Relaxed structures: Y2NBi

In Y2NBi, a fraction x of the Y atoms was replaced by Lu. Every composition used one cell of 16 atoms with 8 of these sites, and the atoms and the lattice relaxed.

Y3LuN2Bi2 (Imma), relaxed in PBEsol (VASP):
{"group": "Imma", "cell": {"a": 6.353, "b": 6.353, "c": 17.739}, "sites": [["Bi", "4e", 0, 0.25, 0.1584], ["Bi", "4e", 0, 0.25, 0.6558], ["Lu", "4e", 0, 0.25, 0.3406], ["N", "4e", 0, 0.25, 0.4606], ["N", "4e", 0, 0.25, 0.962], ["Y", "4e", 0, 0.25, 0.8388], ["Y", "8f", 0.25, 0, 0.5]]}

YLuNBi (P4/nmm), relaxed in r2SCAN (VASP):
{"group": "P4/nmm", "origin": 2, "cell": {"a": 4.515, "c": 8.935}, "sites": [["Bi", "2c", 0.25, 0.25, 0.6822], ["Lu", "2c", 0.25, 0.25, 0.3197], ["N", "2c", 0.25, 0.25, 0.0785], ["Y", "2a", 0.25, 0.75, 0]]}

YLuNBi (P4/nmm), relaxed in PBEsol (VASP):
{"group": "P4/nmm", "origin": 2, "cell": {"a": 4.478, "c": 8.81}, "sites": [["Bi", "2c", 0.25, 0.25, 0.3167], ["Lu", "2c", 0.25, 0.25, 0.6798], ["N", "2c", 0.25, 0.25, 0.9215], ["Y", "2a", 0.25, 0.75, 0]]}

YLu7N4Bi4 (I-42m), relaxed in PBEsol (VASP):
{"group": "I-42m", "cell": {"a": 6.256, "c": 17.56}, "sites": [["Bi", "8i", 0.248, 0.248, 0.3417], ["Lu", "2a", 0, 0, 0], ["Lu", "4c", 0, 0.5, 0], ["Lu", "8i", 0.2475, 0.2475, 0.1591], ["N", "8i", 0.2465, 0.2465, 0.0371], ["Y", "2b", 0, 0, 0.5]]}

Lu2NBi (P4/nmm), relaxed in r2SCAN (VASP):
{"group": "P4/nmm", "origin": 2, "cell": {"a": 4.436, "c": 8.894}, "sites": [["Bi", "2c", 0.25, 0.25, 0.3174], ["Lu", "2a", 0.25, 0.75, 0], ["Lu", "2c", 0.25, 0.25, 0.6821], ["N", "2c", 0.25, 0.25, 0.9263]]}
